Relaxed structures: LaPd2Sb2

The amount of Pb in LaPd2Sb2 was varied, by putting it in place of one Sb atom (5-fold site) in cells of 20 and 10 atoms. In each cell the atoms and the lattice relaxed.

LaPd2Sb2 (P4/nmm), relaxed in r2SCAN (VASP):
{"group": "P4/nmm", "origin": 2, "cell": {"a": 4.696, "c": 10.416}, "sites": [["La", "2c", 0.25, 0.25, 0.2414], ["Pd", "2a", 0.25, 0.75, 0], ["Pd", "2c", 0.25, 0.25, 0.6231], ["Sb", "2b", 0.25, 0.75, 0.5], ["Sb", "2c", 0.25, 0.25, 0.8733]]}

LaPd2Sb2 (P4/nmm), relaxed in PBEsol (CP2K):
{"group": "P4/nmm", "origin": 2, "cell": {"a": 4.69, "c": 10.485}, "sites": [["La", "2c", 0.25, 0.25, 0.2398], ["Pd", "2a", 0.25, 0.75, 0], ["Pd", "2c", 0.25, 0.25, 0.6254], ["Sb", "2b", 0.25, 0.75, 0.5], ["Sb", "2c", 0.25, 0.25, 0.873]]}

Pb substituting for Sb (5-fold site) in LaPd2Sb2 (P4/nmm), 12.5% Pb, relaxed in r2SCAN (VASP):
{"group": "I4mm", "cell": {"a": 6.647, "c": 20.985}, "sites": [["La", "2a", 0, 0, 0.3728], ["La", "2a", 0, 0, 0.8716], ["La", "4b", 0, 0.5, 0.1281], ["Pb", "2a", 0, 0, 0.6888], ["Pd", "2a", 0, 0, 0.0597], ["Pd", "2a", 0, 0, 0.56], ["Pd", "4b", 0, 0.5, 0.4376], ["Pd", "8c", 0.2386, 0.2386, 0.252], ["Sb", "2a", 0, 0, 0.1828], ["Sb", "4b", 0, 0.5, 0.3134], ["Sb", "8c", 0.2495, 0.2495, 0.4995]]}

Pb substituting for Sb (5-fold site) in LaPd2Sb2 (P4/nmm), 12.5% Pb, relaxed in PBE (VASP):
{"group": "I4mm", "cell": {"a": 6.678, "c": 21.112}, "sites": [["La", "2a", 0, 0, 0.3726], ["La", "2a", 0, 0, 0.8715], ["La", "4b", 0, 0.5, 0.1279], ["Pb", "2a", 0, 0, 0.6891], ["Pd", "2a", 0, 0, 0.0601], ["Pd", "2a", 0, 0, 0.5607], ["Pd", "4b", 0, 0.5, 0.4371], ["Pd", "8c", 0.2381, 0.2381, 0.2522], ["Sb", "2a", 0, 0, 0.1827], ["Sb", "4b", 0, 0.5, 0.3134], ["Sb", "8c", 0.2495, 0.2495, 0.4994]]}

Pb substituting for Sb (5-fold site) in LaPd2Sb2 (P4/nmm), 12.5% Pb, relaxed in PBEsol (CP2K):
{"group": "I4mm", "cell": {"a": 6.642, "c": 21.083}, "sites": [["La", "2a", 0, 0, 0.3714], ["La", "2a", 0, 0, 0.871], ["La", "4b", 0, 0.5, 0.1288], ["Pb", "2a", 0, 0, 0.6887], ["Pd", "2a", 0, 0, 0.0605], ["Pd", "2a", 0, 0, 0.5619], ["Pd", "4b", 0, 0.5, 0.4368], ["Pd", "8c", 0.2396, 0.2396, 0.2519], ["Sb", "2a", 0, 0, 0.1828], ["Sb", "4b", 0, 0.5, 0.3135], ["Sb", "8c", 0.2493, 0.2493, 0.4995]]}

Pb substituting for Sb (5-fold site) in LaPd2Sb2 (P4/nmm), 25% Pb, relaxed in r2SCAN (VASP):
10
Lattice="4.7324 0 0 0 4.7324 0 0 0 10.4362" pbc="T T T"
Pd 0 0 0.083
Pd 2.366 2.366 0.083
Sb 2.366 0 1.323
La 0 2.366 2.547
Pd 2.366 0 3.941
Sb 0 0 5.196
Sb 2.366 2.366 5.196
Pd 0 2.366 6.404
La 2.366 0 7.881
Pb 0 2.366 9.09

Pb substituting for Sb (5-fold site) in LaPd2Sb2 (P4/nmm), 25% Pb, relaxed in PBE (VASP):
10
Lattice="4.7579 0 0 0 4.7579 0 0 0 10.4988" pbc="T T T"
Pd 0 0 0.091
Pd 2.379 2.379 0.091
Sb 2.379 0 1.332
La 0 2.379 2.559
Pd 2.379 0 3.951
Sb 0 0 5.225
Sb 2.379 2.379 5.225
Pd 0 2.379 6.453
La 2.379 0 7.922
Pb 0 2.379 9.146

Pb substituting for Sb (5-fold site) in LaPd2Sb2 (P4/nmm), 25% Pb, relaxed in PBEsol (CP2K):
10
Lattice="4.733 0 0 0 4.733 0 0 0 10.4676" pbc="T T T"
Pd 0 0 0.076
Pd 2.366 2.366 0.076
Sb 2.366 0 1.329
La 0 2.366 2.533
Pd 2.366 0 3.934
Sb 0 0 5.213
Sb 2.366 2.366 5.213
Pd 0 2.366 6.459
La 2.366 0 7.918
Pb 0 2.366 9.118
